Orthorhombic TiNbSb from first principles

This crystal was modelled from TiNbSb (I4mm) by relaxing it anew from a structure of space group Pnma.

Our DFT code relaxed the cell in r2SCAN, with our DFT code's soft PAW datasets, plane waves to 500 eV, Gaussian smearing of 0.1 eV. A copy was also relaxed with the hybrid HSEsol+SOC (our DFT code), PBEsol (our DFT code) and the machine-learned potential PET-OMat-S.

Computing times, on virtual CPUs of a shared AMD EPYC server
Method | k-points | One run
r2SCAN (our DFT code) | 5×9×4 | 90 s on 1 CPU
PBEsol (our DFT code) | 5×9×4 | 60 s on 1 CPU
r2SCAN+rVV10 (VASP) | 5×9×4 | not given
MS0 (VASP) | 5×9×4 | not given
HSEsol+SOC (our DFT code) | 5×9×4 | 5 min on 16 CPUs
PET-OMat-S | n/a | under 1 s on 1 CPU
One run is the wall time to compute the 12-atom cell from scratch, at fixed geometry with those k-points, plus any analysis of its bands, orbitals and charges, which differs between methods.

HSEsol+SOC tends to make a metal's bands too wide and its moments too large, so a GGA is often nearer to measurement. HSEsol is HSE06's screened hybrid on PBEsol in place of PBE. The density of states is a broadened average over interpolated bands, and can be 20% or more from the value at the Fermi level itself.

Orthorhombic, Pnma (No. 62), with a = 7.076 Å, b = 3.647 Å, c = 8.950 Å
Ti 4c (0.078, 1/4, 0.804)
Nb 4c (0.122, 1/4, 0.425)
Sb 4c (0.214, 1/4, 0.120)

At 0 K, PBEsol finds no imaginary vibration at the zone centre. In r2SCAN another structure, of space group I4/mmm, lies 51 meV/atom lower.

Property | r2SCAN | HSEsol+SOC | PBEsol | PET-OMat-S
Formation energy (eV/atom) | −0.416 | n/a | −0.390 | −0.317
Volume per atom (Å³) | 19.25 | 18.51 | 18.70 | 19.52
Bulk modulus (GPa) | 135 | n/a | 136 | 128
Density of states within 0.4 eV of E_F (states/eV per atom) | 0.55 | 0.39 | 0.61 | n/a
Shear modulus (GPa) | 60 | n/a | 61 | 59
Debye temperature from elasticity (K) | 350 | n/a | 350 | 347
Highest phonon at Γ (cm⁻¹) | n/a | n/a | 278 | 281

It has no band gap in r2SCAN, and the states at the Fermi level are mainly Ti d and Nb d. It has none in HSEsol+SOC either.